Orthorhombic Sn2GeSiN4 from first principles

This crystal was built from Zn2GeSiN4 (P21) by replacing Zn by Sn.

VASP relaxed the cell in PBEsol, with PBE PAW potentials (N, Si, Ge_d, Sn_d), a 520 eV cutoff, Gaussian smearing of 0.02 eV. That geometry also served for the hybrid HSE06@PBE (GPAW). A copy was also relaxed with the machine-learned potential PET-OMAD-S.

Computing times, on virtual CPUs of a shared server
Method | k-points | One run
PBEsol (VASP) | 5×5×4 | not given
r2SCAN+rVV10 (VASP) | 5×5×4 | not given
HSE06@PBE (GPAW) | 3×3×2 | 4.4 min on 4 CPUs
PET-OMAD-S | n/a | under 1 s on 1 CPU
One run is the wall time to compute the 16-atom cell from scratch, at fixed geometry with those k-points, plus any analysis of its bands, orbitals and charges, which differs between methods.

An atom moved by 1.2 Å as the cell relaxed, so its bonds may not be those that it was built with. The cell's proportions changed by 22% as it relaxed. The HSE06@PBE k-mesh misses a band edge, which was reached by a step of 0.42 eV along the PBEsol bands. In PBEsol, the conduction edge lies off the points of symmetry and was only roughly located, which at times puts the electron mass 10% or more off.

data_Sn2GeSiN4
_symmetry_space_group_name_H-M 'Pmc21'
_symmetry_Int_Tables_number 26
_cell_length_a 5.552
_cell_length_b 7.588
_cell_length_c 4.998
_cell_angle_alpha 90
_cell_angle_beta 90
_cell_angle_gamma 90
loop_
_atom_site_label
_atom_site_fract_x
_atom_site_fract_y
_atom_site_fract_z
N1 0.5 0.6063 0.127
N2 0 0.0925 0.6606
N3 0.2437 0.2424 0.1377
Si1 0 0.1157 0.0052
Sn1 0 0.3647 0.4555
Sn2 0.5 0.1225 0.4371
Ge1 0.5 0.6229 0.4911

At 0 K, PET-OMAD-S finds no imaginary vibration in a supercell of 64 atoms.

Property | Method and value
Band gap (eV) | PBEsol gives 0.60, HSE06@PBE gives 1.10
Formation energy (eV/atom) | PBEsol gives −0.328, PET-OMAD-S gives −0.313
Volume per atom (Å³) | PBEsol gives 13.16, PET-OMAD-S gives 13.21
Bulk modulus (GPa) | PET-OMAD-S gives 125
Harmonic-mean electron mass (m_e) | PBEsol gives 0.287

In PBEsol the gap is indirect; the valence edge is mainly Sn s and N p.